Relaxed structures: LiZnSb

Biaxial strain was applied to LiZnSb in the (100) plane. Positive strain is tensile. The atoms and the rest of the lattice relaxed, so that the only stress is the imposed one.

LiZnSb (P4/nmm), relaxed in PBE (Quantum ESPRESSO) (doubtful):
{"group": "P4/nmm", "origin": 2, "cell": {"a": 4.307, "c": 6.782}, "sites": [["Li", "2c", 0.25, 0.25, 0.3202], ["Sb", "2c", 0.25, 0.25, 0.7412], ["Zn", "2a", 0.25, 0.75, 0]]}

LiZnSb (P4/nmm), relaxed in rev-vdW-DF2 (CP2K):
{"group": "P4/nmm", "origin": 2, "cell": {"a": 4.342, "c": 6.788}, "sites": [["Li", "2c", 0.25, 0.25, 0.3187], ["Sb", "2c", 0.25, 0.25, 0.7401], ["Zn", "2a", 0.25, 0.75, 0]]}

LiZnSb (P4/nmm), +0.5% biaxial strain in the (100) plane, relaxed in r2SCAN (VASP):
{"group": "Pmmn", "origin": 2, "cell": {"a": 4.271, "b": 4.3, "c": 6.875}, "sites": [["Li", "2b", 0.25, 0.75, 0.6675], ["Sb", "2b", 0.25, 0.75, 0.2504], ["Zn", "2a", 0.25, 0.25, 0.0002]]}

LiZnSb (P4/nmm), +0.5% biaxial strain in the (100) plane, relaxed in PBE (Quantum ESPRESSO) (doubtful):
{"group": "Pmmn", "origin": 2, "cell": {"a": 4.299, "b": 4.329, "c": 6.815}, "sites": [["Li", "2b", 0.25, 0.75, 0.678], ["Sb", "2b", 0.25, 0.75, 0.2573], ["Zn", "2a", 0.25, 0.25, 0.0004]]}

LiZnSb (P4/nmm), +0.5% biaxial strain in the (100) plane, relaxed in rev-vdW-DF2 (CP2K):
{"group": "Pmmn", "origin": 2, "cell": {"a": 4.327, "b": 4.362, "c": 6.82}, "sites": [["Li", "2b", 0.25, 0.75, 0.6798], ["Sb", "2b", 0.25, 0.75, 0.2589], ["Zn", "2a", 0.25, 0.25, 0.0025]]}

LiZnSb (P4/nmm), +1% biaxial strain in the (100) plane, relaxed in r2SCAN (VASP):
{"group": "Pmmn", "origin": 2, "cell": {"a": 4.263, "b": 4.322, "c": 6.909}, "sites": [["Li", "2b", 0.25, 0.75, 0.6652], ["Sb", "2b", 0.25, 0.75, 0.249], ["Zn", "2a", 0.25, 0.25, 0.0003]]}

LiZnSb (P4/nmm), +1% biaxial strain in the (100) plane, relaxed in PBE (Quantum ESPRESSO) (doubtful):
{"group": "Pmmn", "origin": 2, "cell": {"a": 4.294, "b": 4.35, "c": 6.848}, "sites": [["Li", "2b", 0.25, 0.75, 0.6763], ["Sb", "2b", 0.25, 0.75, 0.2559], ["Zn", "2a", 0.25, 0.25, 0.0007]]}

LiZnSb (P4/nmm), +1% biaxial strain in the (100) plane, relaxed in rev-vdW-DF2 (CP2K):
{"group": "Pmmn", "origin": 2, "cell": {"a": 4.316, "b": 4.383, "c": 6.854}, "sites": [["Li", "2b", 0.25, 0.75, 0.6783], ["Sb", "2b", 0.25, 0.75, 0.2577], ["Zn", "2a", 0.25, 0.25, 0.0031]]}

LiZnSb (P4/nmm), +1.5% biaxial strain in the (100) plane, relaxed in r2SCAN (VASP):
{"group": "Pmmn", "origin": 2, "cell": {"a": 4.258, "b": 4.343, "c": 6.944}, "sites": [["Li", "2b", 0.25, 0.75, 0.6653], ["Sb", "2b", 0.25, 0.75, 0.248], ["Zn", "2a", 0.25, 0.25, 0.0005]]}

LiZnSb (P4/nmm), +1.5% biaxial strain in the (100) plane, relaxed in PBE (Quantum ESPRESSO) (doubtful):
{"group": "Pmmn", "origin": 2, "cell": {"a": 4.279, "b": 4.372, "c": 6.882}, "sites": [["Li", "2b", 0.25, 0.75, 0.6752], ["Sb", "2b", 0.25, 0.75, 0.255], ["Zn", "2a", 0.25, 0.25, 0.0014]]}

LiZnSb (P4/nmm), +1.5% biaxial strain in the (100) plane, relaxed in rev-vdW-DF2 (CP2K):
{"group": "Pmmn", "origin": 2, "cell": {"a": 4.306, "b": 4.405, "c": 6.888}, "sites": [["Li", "2b", 0.25, 0.75, 0.675], ["Sb", "2b", 0.25, 0.75, 0.2562], ["Zn", "2a", 0.25, 0.25, 0.003]]}

LiZnSb (P4/nmm), +1.5% biaxial strain in the (100) plane, other dimensions held, relaxed in r2SCAN (VASP):
{"group": "Pmmn", "origin": 2, "cell": {"a": 4.279, "b": 4.343, "c": 6.944}, "sites": [["Li", "2b", 0.25, 0.75, 0.6647], ["Sb", "2b", 0.25, 0.75, 0.2475], ["Zn", "2a", 0.25, 0.25, 0.0004]]}

LiZnSb (P4/nmm), +1.5% biaxial strain in the (100) plane, other dimensions held, relaxed in PBE (Quantum ESPRESSO) (doubtful):
{"group": "Pmmn", "origin": 2, "cell": {"a": 4.307, "b": 4.372, "c": 6.882}, "sites": [["Li", "2b", 0.25, 0.75, 0.6748], ["Sb", "2b", 0.25, 0.75, 0.2543], ["Zn", "2a", 0.25, 0.25, 0.0008]]}

LiZnSb (P4/nmm), +1.5% biaxial strain in the (100) plane, other dimensions held, relaxed in rev-vdW-DF2 (CP2K):
{"group": "Pmmn", "origin": 2, "cell": {"a": 4.34, "b": 4.405, "c": 6.888}, "sites": [["Li", "2b", 0.25, 0.75, 0.6756], ["Sb", "2b", 0.25, 0.75, 0.2557], ["Zn", "2a", 0.25, 0.25, 0.003]]}
